Relaxed structures: Ba3Au3Ag2

Films of Ba3Au3Ag2 were cut with (010) or (110) faces. Each has the bulk's composition, and bare surfaces. Indices refer to the conventional cell of the ordered crystal (Cmcm). The in-plane lattice was held at the bulk's, and all atoms relaxed.

Ba3Au3Ag2 (Cmcm), relaxed in PBEsol:
{"group": "Cmcm", "cell": {"a": 4.776, "b": 11.591, "c": 16.097}, "sites": [["Ag", "8f", 0, 0.2925, 0.0985], ["Au", "4c", 0, 0.1664, 0.25], ["Au", "8f", 0, 0.1102, 0.5406], ["Ba", "4c", 0, 0.1279, 0.75], ["Ba", "8f", 0, 0.4065, 0.6013]]}

Ba3Au3Ag2 (Cmcm), relaxed in r2SCAN+D3(BJ)-ATM:
{"group": "Cmcm", "cell": {"a": 4.807, "b": 11.746, "c": 16.383}, "sites": [["Ag", "8f", 0, 0.2981, 0.1021], ["Au", "4c", 0, 0.1666, 0.25], ["Au", "8f", 0, 0.1082, 0.5428], ["Ba", "4c", 0, 0.1246, 0.75], ["Ba", "8f", 0, 0.4023, 0.5999]]}

The (010) surface of Ba3Au3Ag2 (Cmcm), 11.6 Å film, relaxed in r2SCAN:
32
Lattice="16.843 0 0 0 4.7951 0 0 0 22.423" pbc="T T F"
Ba 4.211 0 6.575
Ba 10.096 2.398 6.61
Ba 15.168 2.398 6.61
Au 0.612 0 6.809
Au 7.809 0 6.809
Ag 1.884 2.398 7.365
Ag 6.538 2.398 7.365
Au 12.632 0 7.462
Ag 10.2 0 8.926
Ag 15.064 0 8.926
Au 4.211 2.398 9.025
Ba 1.608 0 9.91
Ba 6.813 0 9.91
Ba 12.632 2.398 9.929
Au 9.263 2.398 10.055
Au 16.001 2.398 10.055
Au 0.842 2.398 12.368
Au 7.58 2.398 12.368
Ba 10.03 0 12.513
Ba 15.235 0 12.513
Ba 4.211 2.398 12.494
Au 12.632 2.398 13.398
Ag 1.779 0 13.497
Ag 6.643 0 13.497
Au 4.211 0 14.961
Ag 10.305 2.398 15.058
Ag 14.959 2.398 15.058
Au 9.034 0 15.614
Au 16.231 0 15.614
Ba 12.632 0 15.848
Ba 1.675 2.398 15.813
Ba 6.747 2.398 15.813

The (010) surface of Ba3Au3Ag2 (Cmcm), 11.6 Å film, relaxed in PBEsol:
32
Lattice="16.0974 0 0 0 4.7759 0 0 0 22.423" pbc="T T F"
Ba 9.652 2.388 6.564
Ba 14.494 2.388 6.564
Ba 4.024 0 6.766
Au 0.597 0 6.974
Au 7.452 0 6.974
Au 12.073 0 7.393
Ag 1.705 2.388 7.657
Ag 6.343 2.388 7.657
Ag 9.688 0 8.853
Ag 14.459 0 8.853
Au 4.024 2.388 9.205
Ba 12.073 2.388 9.793
Au 8.747 2.388 9.965
Au 15.399 2.388 9.965
Ba 1.617 0 10.085
Ba 6.432 0 10.085
Ba 9.665 0 12.338
Ba 14.481 0 12.338
Au 0.698 2.388 12.458
Au 7.35 2.388 12.458
Ba 4.024 2.388 12.63
Au 12.073 2.388 13.218
Ag 1.639 0 13.57
Ag 6.41 0 13.57
Ag 9.754 2.388 14.766
Ag 14.392 2.388 14.766
Au 4.024 0 15.03
Au 8.645 0 15.449
Au 15.501 0 15.449
Ba 12.073 0 15.657
Ba 1.604 2.388 15.859
Ba 6.445 2.388 15.859

The (110) surface of Ba3Au3Ag2 (Cmcm), 8.8 Å film, relaxed in r2SCAN:
32
Lattice="16.843 0 0 0 6.4235 0 0 0 21.0048" pbc="T T F"
Ba 9.284 6.106 6.991
Ba 15.981 6.106 6.991
Ba 12.632 2.924 7.149
Ag 1.57 3.345 7.054
Ag 6.851 3.345 7.054
Au 4.211 4.115 7.649
Ba 4.211 0.913 7.859
Au 12.632 6.174 7.967
Au 9.415 2.925 8.095
Au 15.849 2.925 8.095
Au 1.083 1.199 9.058
Au 7.339 1.199 9.058
Ag 11.201 4.492 9.743
Ag 14.064 4.492 9.743
Ba 1.852 4.35 10.141
Ba 6.569 4.35 10.141
Ba 10.274 1.241 10.864
Ba 14.991 1.241 10.864
Ag 2.779 1.1 11.262
Ag 5.642 1.1 11.262
Au 9.504 4.393 11.947
Au 15.76 4.393 11.947
Au 0.994 2.667 12.91
Au 7.428 2.667 12.91
Au 4.211 5.841 13.038
Ba 12.632 4.679 13.146
Au 12.632 1.477 13.356
Ba 4.211 2.668 13.856
Ag 9.992 2.247 13.951
Ag 15.273 2.247 13.951
Ba 0.862 5.909 14.014
Ba 7.559 5.909 14.014

The (110) surface of Ba3Au3Ag2 (Cmcm), 8.8 Å film, relaxed in PBEsol:
32
Lattice="16.0974 0 0 0 6.2679 0 0 0 21.0048" pbc="T T F"
Ag 1.471 3.232 7.022
Ag 6.578 3.232 7.022
Ba 8.868 5.993 6.98
Ba 15.278 5.993 6.98
Ba 12.073 2.951 7.107
Au 4.024 4.029 7.525
Ba 4.024 0.885 7.8
Au 12.073 6.126 7.988
Au 9.038 2.887 8.137
Au 15.108 2.887 8.137
Au 1.033 1.171 9.057
Au 7.016 1.171 9.057
Ag 10.691 4.443 9.755
Ag 13.456 4.443 9.755
Ba 1.778 4.227 10.107
Ba 6.27 4.227 10.107
Ba 9.827 1.229 10.898
Ba 14.319 1.229 10.898
Ag 2.642 1.013 11.25
Ag 5.407 1.013 11.25
Au 9.081 4.285 11.948
Au 15.065 4.285 11.948
Au 0.989 2.569 12.867
Au 7.06 2.569 12.867
Au 4.024 5.599 13.017
Ba 12.073 4.572 13.205
Au 12.073 1.428 13.48
Ba 4.024 2.505 13.898
Ag 9.519 2.225 13.983
Ag 14.627 2.225 13.983
Ba 0.819 5.731 14.025
Ba 7.23 5.731 14.025

The (110) surface of Ba3Au3Ag2 (Cmcm), 8.8 Å film, relaxed in r2SCAN+D3(BJ)-ATM:
32
Lattice="16.3969 0 0 0 6.3479 0 0 0 21.0048" pbc="T T F"
Ba 9.031 6.077 6.91
Ba 15.564 6.077 6.91
Ag 1.508 3.297 6.974
Ag 6.69 3.297 6.974
Ba 12.298 2.96 7.102
Au 4.099 4.071 7.607
Ba 4.099 0.887 7.767
Au 12.298 6.175 7.982
Au 9.181 2.928 8.105
Au 15.414 2.928 8.105
Au 1.054 1.164 9.032
Au 7.144 1.164 9.032
Ag 10.896 4.473 9.757
Ag 13.699 4.473 9.757
Ba 1.796 4.288 10.116
Ba 6.403 4.288 10.116
Ba 9.994 1.238 10.889
Ba 14.601 1.238 10.889
Ag 2.697 1.053 11.248
Ag 5.501 1.053 11.248
Au 9.253 4.362 11.973
Au 15.343 4.362 11.973
Au 0.983 2.598 12.9
Au 7.215 2.598 12.9
Au 4.099 5.699 13.023
Ba 12.298 4.639 13.238
Au 12.298 1.455 13.398
Ba 4.099 2.566 13.903
Ag 9.707 2.229 14.031
Ag 14.889 2.229 14.031
Ba 0.833 5.797 14.095
Ba 7.366 5.797 14.095
